Relaxed structures: V3Ni

In V3Ni, one Ni atom in 8 was replaced by In, Sb or Pb. All runs used one cell of 32 atoms, in which the atoms and the lattice relaxed.

V3Ni (Pm-3n), relaxed in HSE12s:
{"group": "Pm-3n", "cell": {"a": 4.601}, "sites": [["Ni", "2a", 0, 0, 0], ["V", "6d", 0, 0.25, 0.5]]}

In substituting for Ni in V3Ni (Pm-3n), 1 in 8, relaxed in r2SCAN:
{"group": "Im-3", "cell": {"a": 9.351}, "sites": [["In", "2a", 0, 0, 0], ["Ni", "6b", 0, 0, 0.5], ["Ni", "8c", 0.25, 0.25, 0.25], ["V", "24g", 0, 0.1303, 0.2582], ["V", "24g", 0, 0.3771, 0.2501]]}

In substituting for Ni in V3Ni (Pm-3n), 1 in 8, relaxed in PBEsol:
{"group": "Im-3", "cell": {"a": 9.296}, "sites": [["In", "2a", 0, 0, 0], ["Ni", "6b", 0, 0, 0.5], ["Ni", "8c", 0.25, 0.25, 0.25], ["V", "24g", 0, 0.1302, 0.2587], ["V", "24g", 0, 0.3764, 0.2499]]}

In substituting for Ni in V3Ni (Pm-3n), 1 in 8, relaxed in r2SCAN+rVV10:
{"group": "Im-3", "cell": {"a": 9.327}, "sites": [["In", "2a", 0, 0, 0], ["Ni", "6b", 0, 0, 0.5], ["Ni", "8c", 0.25, 0.25, 0.25], ["V", "24g", 0, 0.1302, 0.2583], ["V", "24g", 0, 0.3769, 0.25]]}

In substituting for Ni in V3Ni (Pm-3n), 1 in 8, relaxed in HSE06:
{"group": "Im-3", "cell": {"a": 9.306}, "sites": [["In", "2a", 0, 0, 0], ["Ni", "6b", 0, 0, 0.5], ["Ni", "8c", 0.25, 0.25, 0.25], ["V", "24g", 0, 0.1315, 0.2551], ["V", "24g", 0, 0.3792, 0.251]]}

In substituting for Ni in V3Ni (Pm-3n), 1 in 8, relaxed in HSE12s:
{"group": "Im-3", "cell": {"a": 9.285}, "sites": [["In", "2a", 0, 0, 0], ["Ni", "6b", 0, 0, 0.5], ["Ni", "8c", 0.25, 0.25, 0.25], ["V", "24g", 0, 0.1318, 0.255], ["V", "24g", 0, 0.3786, 0.251]]}

Sb substituting for Ni in V3Ni (Pm-3n), 1 in 8, relaxed in r2SCAN:
{"group": "Im-3", "cell": {"a": 9.349}, "sites": [["Ni", "6b", 0, 0, 0.5], ["Ni", "8c", 0.25, 0.25, 0.25], ["Sb", "2a", 0, 0, 0], ["V", "24g", 0, 0.1322, 0.2547], ["V", "24g", 0, 0.3789, 0.2513]]}

Sb substituting for Ni in V3Ni (Pm-3n), 1 in 8, relaxed in PBEsol:
{"group": "Im-3", "cell": {"a": 9.293}, "sites": [["Ni", "6b", 0, 0, 0.5], ["Ni", "8c", 0.25, 0.25, 0.25], ["Sb", "2a", 0, 0, 0], ["V", "24g", 0, 0.132, 0.2553], ["V", "24g", 0, 0.3782, 0.2511]]}

Sb substituting for Ni in V3Ni (Pm-3n), 1 in 8, relaxed in r2SCAN+rVV10:
{"group": "Im-3", "cell": {"a": 9.325}, "sites": [["Ni", "6b", 0, 0, 0.5], ["Ni", "8c", 0.25, 0.25, 0.25], ["Sb", "2a", 0, 0, 0], ["V", "24g", 0, 0.1321, 0.2548], ["V", "24g", 0, 0.3787, 0.2511]]}

Sb substituting for Ni in V3Ni (Pm-3n), 1 in 8, relaxed in HSE06:
{"group": "Im-3", "cell": {"a": 9.309}, "sites": [["Ni", "6b", 0, 0, 0.5], ["Ni", "8c", 0.25, 0.25, 0.25], ["Sb", "2a", 0, 0, 0], ["V", "24g", 0, 0.1332, 0.251], ["V", "24g", 0, 0.3807, 0.2524]]}

Sb substituting for Ni in V3Ni (Pm-3n), 1 in 8, relaxed in HSE12s:
{"group": "Im-3", "cell": {"a": 9.286}, "sites": [["Ni", "6b", 0, 0, 0.5], ["Ni", "8c", 0.25, 0.25, 0.25], ["Sb", "2a", 0, 0, 0], ["V", "24g", 0, 0.1334, 0.2507], ["V", "24g", 0, 0.3804, 0.2523]]}

Pb substituting for Ni in V3Ni (Pm-3n), 1 in 8, relaxed in r2SCAN:
{"group": "Im-3", "cell": {"a": 9.371}, "sites": [["Ni", "6b", 0, 0, 0.5], ["Ni", "8c", 0.25, 0.25, 0.25], ["Pb", "2a", 0, 0, 0], ["V", "24g", 0, 0.1317, 0.2599], ["V", "24g", 0, 0.3778, 0.2501]]}

Pb substituting for Ni in V3Ni (Pm-3n), 1 in 8, relaxed in PBEsol:
{"group": "Im-3", "cell": {"a": 9.315}, "sites": [["Ni", "6b", 0, 0, 0.5], ["Ni", "8c", 0.25, 0.25, 0.25], ["Pb", "2a", 0, 0, 0], ["V", "24g", 0, 0.1316, 0.2605], ["V", "24g", 0, 0.3771, 0.2499]]}

Pb substituting for Ni in V3Ni (Pm-3n), 1 in 8, relaxed in r2SCAN+rVV10:
{"group": "Im-3", "cell": {"a": 9.346}, "sites": [["Ni", "6b", 0, 0, 0.5], ["Ni", "8c", 0.25, 0.25, 0.25], ["Pb", "2a", 0, 0, 0], ["V", "24g", 0, 0.1315, 0.2599], ["V", "24g", 0, 0.3776, 0.25]]}

Pb substituting for Ni in V3Ni (Pm-3n), 1 in 8, relaxed in HSE06:
{"group": "Im-3", "cell": {"a": 9.327}, "sites": [["Ni", "6b", 0, 0, 0.5], ["Ni", "8c", 0.25, 0.25, 0.25], ["Pb", "2a", 0, 0, 0], ["V", "24g", 0, 0.1328, 0.2563], ["V", "24g", 0, 0.3799, 0.2517]]}

Pb substituting for Ni in V3Ni (Pm-3n), 1 in 8, relaxed in HSE12s:
{"group": "Im-3", "cell": {"a": 9.307}, "sites": [["Ni", "6b", 0, 0, 0.5], ["Ni", "8c", 0.25, 0.25, 0.25], ["Pb", "2a", 0, 0, 0], ["V", "24g", 0, 0.1332, 0.256], ["V", "24g", 0, 0.3795, 0.2515]]}
